Crystal record: Li4Ba2Ca2Sb3As (Cm)

Li4Ba2Ca2Sb3As was built from Li2BaCaP2 (P-3m1) by replacing P by As, then replacing 75% of the As by Sb in an ordered pattern.

We optimised the atoms and lattice with plane-wave HSE06 in our DFT code, keeping the symmetry. For comparison we relaxed it with r2SCAN (our DFT code) and the machine-learned potential MACE-MPA-0.

Computing times, on virtual CPUs of a shared AMD EPYC server
Method | k-points | One run
HSE06 (our DFT code) | 4×4×4 | 82 s on 4 CPUs
r2SCAN (our DFT code) | 6×6×6 | 4 min on 1 CPU
SCAN+rVV10 (VASP) | 6×6×6 | not given
MACE-MPA-0 | n/a | under 1 s on 1 CPU
One run is the wall time to compute the 12-atom cell from scratch, at fixed geometry with those k-points, plus any analysis of its bands, orbitals and charges, which differs between methods. Semilocal runs correct the energies, forces and stresses of HSE06 (our DFT code) for a coarse k-mesh, and a single run's time leaves them out.

Spin-orbit coupling is left out of the properties listed below, though the crystal holds Sb. The HSE06 k-mesh is coarse, which can put its gap about 0.05 eV off.

The crystal is monoclinic (Cm). Its primitive cell in fractional coordinates:
a, b, c = 4.754, 8.239, 9.487 Å; α, β, γ = 115.75°, 104.51°, 90°
Li 0.8352 0.1774 0.6704
Li 0.3417 0.6676 0.6834
Li 0.1693 0.8367 0.3386
Li 0.6595 0.3252 0.319
Sb 0.6403 0.9729 0.2806
Sb 0.1371 0.4711 0.2742
Sb 0.3605 0.0272 0.7211
As 0.8568 0.5244 0.7136
Ca 0.7522 0.7422 0.5044
Ca 0.2515 0.2606 0.503
Ba 0.9988 0.992 0.9976
Ba 0.497 0.5029 0.9941

Property | Method and value
Band gap (eV) | HSE06 gives 0.95, r2SCAN gives 0.78
Formation energy (eV/atom) | HSE06 gives −1.098, r2SCAN gives −1.143, MACE-MPA-0 gives −0.959
Volume per atom (Å³) | HSE06 gives 26.79, r2SCAN gives 26.93, MACE-MPA-0 gives 26.89
Bulk modulus (GPa) | MACE-MPA-0 gives 36

In HSE06 the gap is indirect. PBEsol in our DFT code disagrees on the band gap, giving 0.30 eV. LDA in the program GPAW disagrees on the band gap, giving 0.36 eV.

At 0 K, HSE06 finds no imaginary vibration at the zone centre. Its HSE06 energy of mixing from Li2BaCaAs2 and Li2BaCaSb2 in the P-3m1 structure is +11 meV/atom.